Relaxed structures from a DFT study of Na on Sb's site in Sb2Se3 (Pnma)

They can include metastable forms and reference structures, such as a clean host or a free molecule. Learned potentials proposed many of the starting structures, and made any amorphous part.

A periodic cell (NaSb23Se36, charge -1, net moment 1 μB), relaxed in HSE06:
60
Lattice="0 0 -11.609 0 -11.9659 0 -12.0115 0 0" pbc="T T T"
Sb -4.28 -8.949 -11.168
Sb -4.315 -4.973 -11.18
Sb -4.277 -0.989 -11.163
Se -10.421 -8.797 -11.082
Se -10.446 -1.166 -11.096
Se -10.433 -4.989 -10.978
Se -6.644 -8.981 -10.126
Se -6.628 -4.989 -10.069
Se -6.645 -1.008 -10.131
Sb -11.62 -6.984 -9.754
Sb -11.62 -2.982 -9.752
Na -11.955 -10.96 -9.649
Se -3.52 -10.963 -9.385
Se -3.483 -6.989 -9.383
Se -3.479 -2.972 -9.385
Se -9.516 -10.956 -8.052
Se -9.536 -6.987 -8.039
Se -9.537 -2.978 -8.047
Sb -5.598 -6.942 -7.795
Sb -5.591 -2.968 -7.791
Sb -5.629 -10.938 -7.745
Se -0.651 -8.98 -7.247
Se -0.681 -4.967 -7.219
Se -0.647 -0.968 -7.237
Se -4.451 -8.952 -6.433
Se -4.449 -4.955 -6.447
Se -4.45 -0.957 -6.427
Sb -10.246 -0.911 -6.363
Sb -10.259 -9.04 -6.346
Sb -10.341 -4.982 -6.231
Sb -1.705 -6.984 -5.372
Sb -1.704 -2.928 -5.354
Sb -1.677 -10.941 -5.309
Se -7.507 -7.039 -5.152
Se -7.501 -3.026 -5.157
Se -7.467 -11.017 -5.119
Se -11.321 -10.967 -4.282
Se -11.375 -6.961 -4.286
Se -11.378 -3 -4.255
Sb -6.34 -9.001 -3.786
Sb -6.422 -5.029 -3.757
Sb -6.332 -1.059 -3.792
Se -2.521 -4.973 -3.583
Se -2.451 -8.962 -3.534
Se -2.456 -0.977 -3.525
Se -8.488 -8.987 -2.226
Se -8.561 -5.002 -2.23
Se -8.483 -1.018 -2.232
Sb -0.387 -4.983 -2.091
Sb -0.342 -8.973 -1.884
Sb -0.332 -1.015 -1.896
Se -5.389 -10.976 -1.465
Se -5.387 -6.969 -1.468
Se -5.392 -3.021 -1.47
Se -1.518 -10.973 -0.582
Se -1.544 -6.963 -0.64
Se -1.542 -2.997 -0.642
Sb -7.738 -11.002 -0.415
Sb -7.779 -7.046 -0.426
Sb -7.781 -2.976 -0.431

A periodic cell (NaSb23Se36, charge -2), relaxed in HSE06:
60
Lattice="0 0 -11.609 0 -11.9659 0 -12.0115 0 0" pbc="T T T"
Sb -4.28 -8.941 -11.177
Sb -4.327 -4.971 -11.2
Sb -4.275 -0.993 -11.173
Se -10.419 -8.8 -11.112
Se -10.429 -1.228 -11.137
Se -10.455 -5.018 -11.003
Se -6.649 -8.978 -10.129
Se -6.639 -4.984 -10.083
Se -6.649 -1.003 -10.14
Na -11.853 -10.994 -9.693
Sb -11.576 -7.011 -9.721
Sb -11.581 -3.006 -9.736
Se -3.557 -10.957 -9.391
Se -3.51 -6.979 -9.386
Se -3.505 -2.975 -9.389
Se -9.499 -10.973 -8.026
Se -9.516 -6.991 -8.011
Se -9.527 -3.001 -8.027
Sb -5.665 -10.934 -7.758
Sb -5.624 -6.932 -7.801
Sb -5.617 -2.965 -7.799
Se -0.623 -8.985 -7.236
Se -0.665 -4.972 -7.21
Se -0.628 -0.98 -7.236
Se -4.474 -8.943 -6.454
Se -4.47 -4.947 -6.456
Se -4.476 -0.955 -6.444
Sb -10.227 -9.084 -6.317
Sb -10.231 -0.927 -6.334
Sb -10.323 -5.013 -6.214
Sb -1.705 -6.996 -5.375
Sb -1.713 -2.93 -5.361
Sb -1.687 -10.948 -5.323
Se -7.455 -11.006 -5.113
Se -7.506 -7.031 -5.139
Se -7.497 -3.015 -5.144
Se -11.337 -10.972 -4.309
Se -11.394 -6.966 -4.282
Se -11.402 -3.003 -4.269
Sb -6.322 -8.994 -3.787
Sb -6.312 -1.054 -3.794
Sb -6.418 -5.023 -3.749
Se -2.479 -8.971 -3.556
Se -2.564 -4.971 -3.598
Se -2.486 -0.962 -3.544
Se -8.473 -8.981 -2.236
Se -8.561 -5 -2.234
Se -8.467 -1.013 -2.24
Sb -0.418 -4.962 -2.117
Sb -0.349 -8.943 -1.899
Sb -0.34 -0.992 -1.916
Se -5.39 -10.969 -1.462
Se -5.41 -6.964 -1.464
Se -5.407 -3.012 -1.469
Se -1.55 -2.975 -0.651
Se -1.514 -10.954 -0.57
Se -1.556 -6.956 -0.641
Sb -7.749 -10.994 -0.42
Sb -7.812 -7.049 -0.418
Sb -7.81 -2.964 -0.425

A periodic cell (NaSb23Se36), relaxed in DD-RSH-CAM:
60
Lattice="0 0 -11.609 0 -11.9659 0 -12.0115 0 0" pbc="T T T"
Sb -4.218 -8.942 -11.227
Sb -4.27 -4.945 -11.204
Sb -4.281 -0.97 -11.232
Se -10.478 -1.263 -11.087
Se -10.426 -5.138 -10.929
Se -10.277 -9.215 -10.441
Se -6.565 -8.956 -10.154
Se -6.614 -4.981 -10.119
Se -6.625 -0.992 -10.133
Sb -11.661 -3.095 -9.781
Na -0.178 -11.213 -9.594
Sb -11.624 -7.064 -9.462
Se -3.488 -10.944 -9.428
Se -3.44 -6.959 -9.408
Se -3.467 -2.973 -9.412
Se -9.444 -10.37 -8.526
Se -9.586 -3.027 -8.022
Se -9.479 -6.891 -7.935
Sb -5.621 -10.903 -7.823
Sb -5.56 -6.922 -7.82
Sb -5.594 -2.951 -7.836
Se -0.647 -8.968 -7.261
Se -0.762 -0.961 -7.275
Se -0.647 -4.999 -7.213
Se -4.489 -0.938 -6.458
Se -4.47 -8.94 -6.424
Se -4.45 -4.928 -6.434
Sb -10.255 -8.945 -6.315
Sb -10.277 -4.971 -6.193
Sb -10.452 -1.147 -6.236
Sb -1.693 -6.943 -5.431
Sb -1.772 -11.004 -5.293
Sb -1.822 -2.94 -5.306
Se -7.597 -11.003 -5.231
Se -7.541 -6.997 -5.181
Se -7.543 -3.005 -5.186
Se -11.349 -2.875 -4.408
Se -11.418 -10.969 -4.251
Se -11.366 -7.015 -4.305
Sb -6.451 -9.013 -3.869
Sb -6.398 -1.01 -3.86
Sb -6.411 -4.993 -3.776
Se -2.529 -8.947 -3.545
Se -2.377 -4.944 -3.549
Se -2.482 -1.012 -3.503
Se -8.556 -8.979 -2.207
Se -8.552 -4.985 -2.23
Se -8.52 -0.975 -2.24
Sb -0.373 -9.054 -2.145
Sb -0.282 -5.04 -1.888
Sb -0.248 -1.006 -1.825
Se -5.369 -10.951 -1.49
Se -5.37 -6.959 -1.536
Se -5.387 -2.979 -1.526
Se -1.494 -10.987 -0.626
Se -1.401 -7.009 -0.59
Se -1.53 -3.038 -0.618
Sb -7.78 -2.938 -0.453
Sb -7.727 -10.952 -0.431
Sb -7.709 -6.972 -0.435

A periodic cell (NaSb23Se36, charge -1, net moment 1 μB), relaxed in DD-RSH-CAM:
60
Lattice="0 0 -11.609 0 -11.9659 0 -12.0115 0 0" pbc="T T T"
Sb -4.274 -8.947 -11.175
Sb -4.311 -4.973 -11.185
Sb -4.27 -0.993 -11.169
Se -10.414 -8.801 -11.088
Se -10.437 -1.168 -11.101
Se -10.44 -4.99 -10.984
Se -6.639 -8.982 -10.108
Se -6.628 -4.989 -10.059
Se -6.641 -1.006 -10.117
Sb -11.627 -6.99 -9.752
Sb -11.629 -2.98 -9.75
Na -11.942 -10.961 -9.65
Se -3.533 -10.963 -9.384
Se -3.49 -6.987 -9.377
Se -3.481 -2.976 -9.378
Se -9.505 -10.954 -8.058
Se -9.527 -2.973 -8.051
Se -9.525 -6.993 -8.042
Sb -5.61 -6.937 -7.781
Sb -5.6 -2.969 -7.78
Sb -5.647 -10.938 -7.733
Se -0.65 -8.98 -7.251
Se -0.68 -4.965 -7.226
Se -0.646 -0.967 -7.242
Se -4.452 -8.95 -6.427
Se -4.452 -4.952 -6.431
Se -4.452 -0.958 -6.418
Sb -10.24 -0.91 -6.354
Sb -10.251 -9.042 -6.335
Sb -10.329 -4.984 -6.238
Sb -1.713 -6.982 -5.373
Sb -1.712 -2.931 -5.355
Sb -1.687 -10.943 -5.318
Se -7.509 -7.042 -5.16
Se -7.499 -3.025 -5.167
Se -7.468 -11.018 -5.129
Se -11.326 -10.967 -4.274
Se -11.372 -6.963 -4.285
Se -11.376 -2.997 -4.255
Sb -6.327 -9.002 -3.796
Sb -6.415 -5.029 -3.764
Sb -6.317 -1.06 -3.805
Se -2.532 -4.971 -3.575
Se -2.46 -8.963 -3.534
Se -2.467 -0.975 -3.522
Se -8.486 -8.987 -2.237
Se -8.56 -5.002 -2.234
Se -8.476 -1.014 -2.239
Sb -0.38 -4.982 -2.095
Sb -0.34 -8.972 -1.883
Sb -0.33 -1.013 -1.899
Se -5.384 -10.977 -1.478
Se -5.394 -6.966 -1.484
Se -5.399 -3.023 -1.487
Se -1.517 -10.973 -0.571
Se -1.542 -6.962 -0.629
Se -1.538 -2.997 -0.631
Sb -7.741 -10.998 -0.415
Sb -7.788 -7.051 -0.422
Sb -7.79 -2.971 -0.427

A periodic cell (NaSb23Se36, charge -2), relaxed in DD-RSH-CAM:
60
Lattice="0 0 -11.609 0 -11.9659 0 -12.0115 0 0" pbc="T T T"
Sb -4.273 -8.943 -11.179
Sb -4.321 -4.972 -11.201
Sb -4.269 -0.993 -11.175
Se -10.416 -8.81 -11.117
Se -10.425 -1.222 -11.142
Se -10.458 -5.021 -11.008
Se -6.648 -8.977 -10.118
Se -6.639 -4.984 -10.072
Se -6.649 -1.003 -10.13
Na -11.863 -10.994 -9.694
Sb -11.588 -7.017 -9.729
Sb -11.593 -3.003 -9.745
Se -3.552 -10.957 -9.382
Se -3.507 -6.98 -9.378
Se -3.501 -2.975 -9.381
Se -9.499 -10.973 -8.035
Se -9.518 -6.992 -8.018
Se -9.529 -3 -8.035
Sb -5.632 -6.932 -7.791
Sb -5.624 -2.964 -7.79
Sb -5.675 -10.933 -7.749
Se -0.622 -8.985 -7.247
Se -0.663 -4.971 -7.223
Se -0.627 -0.978 -7.246
Se -4.468 -8.943 -6.447
Se -4.467 -4.946 -6.447
Se -4.472 -0.953 -6.436
Sb -10.223 -9.081 -6.311
Sb -10.226 -0.928 -6.327
Sb -10.316 -5.012 -6.21
Sb -1.711 -6.996 -5.381
Sb -1.719 -2.93 -5.369
Sb -1.693 -10.947 -5.329
Se -7.504 -3.015 -5.153
Se -7.461 -11.008 -5.12
Se -7.513 -7.031 -5.148
Se -11.338 -10.972 -4.299
Se -11.395 -6.967 -4.273
Se -11.404 -3.001 -4.26
Sb -6.314 -8.995 -3.797
Sb -6.412 -5.023 -3.758
Sb -6.303 -1.055 -3.804
Se -2.477 -8.97 -3.552
Se -2.558 -4.97 -3.593
Se -2.483 -0.962 -3.539
Se -8.476 -8.982 -2.245
Se -8.566 -5 -2.242
Se -8.471 -1.011 -2.248
Sb -0.407 -4.962 -2.109
Sb -0.34 -8.944 -1.888
Sb -0.329 -0.99 -1.906
Se -5.388 -10.969 -1.472
Se -5.41 -6.964 -1.475
Se -5.407 -3.012 -1.481
Se -1.515 -10.954 -0.56
Se -1.557 -6.955 -0.631
Se -1.551 -2.974 -0.642
Sb -7.753 -10.992 -0.419
Sb -7.819 -7.049 -0.416
Sb -7.817 -2.963 -0.424
